Computed properties of AgCd2GaSeS3 (Cm)

AgCd2GaSeS3 was built from AgCd2GaS4 (I-42m) by replacing 25% of the S by Se in an ordered pattern.

How was it computed?
Structure relaxed by r2SCAN in our DFT code. Also run on that structure: the hybrid HSE06 (VASP). Relaxed separately: PBEsol (our DFT code).

Computing times, on virtual CPUs of a shared AMD EPYC server
Method | k-points | One run
r2SCAN (our DFT code) | 6×6×6 | 3.3 min on 1 CPU
PBEsol (our DFT code) | 6×6×6 | 2 min on 1 CPU
HISS (our DFT code) | 3×3×3 | 90 s on 1 CPU
HSE06 (VASP) | 3×3×3 | not given
One run is the wall time to compute the 8-atom cell from scratch, at fixed geometry with those k-points, plus any analysis of its bands, orbitals and charges, which differs between methods.

The formation energy's elemental references include the S8 molecule.

What does the calculation predict?
Property | Method and value
Band gap (eV) | r2SCAN gives 1.31, HSE06 gives 1.94, PBEsol gives 0.75
Formation energy (eV/atom) | r2SCAN gives −0.715, PBEsol gives −0.559
Volume per atom (Å³) | r2SCAN gives 24.23, PBEsol gives 23.59
Mean static permittivity | r2SCAN gives 9.5
Bulk modulus (GPa) | PBEsol gives 63
Harmonic-mean electron mass (m_e) | r2SCAN gives 0.147, PBEsol gives 0.102

In r2SCAN the gap is direct; the valence edge is mainly S p and Se p; the conduction edge is mainly Cd s and S s.

What is known of its stability?
At 0 K, r2SCAN finds no imaginary vibration at the zone centre. Its r2SCAN energy of mixing from AgCd2GaS4 and AgCd2GaSe4 in the I-42m structure is +3 meV/atom.

Where are the atoms?
data_AgCd2GaSeS3
_symmetry_space_group_name_H-M 'Cm'
_symmetry_Int_Tables_number 8
_cell_length_a 8.346
_cell_length_b 8.317
_cell_length_c 6.937
_cell_angle_alpha 90
_cell_angle_beta 126.38
_cell_angle_gamma 90
loop_
_atom_site_label
_atom_site_fract_x
_atom_site_fract_y
_atom_site_fract_z
Se1 0.8495 0 0.2303
S1 0.3797 0.2279 0.7668
S2 0.3869 0 0.2359
Ga1 0.4924 0 0.998
Ag1 0.0074 0 0.986
Cd1 0.0022 0.2554 0.5081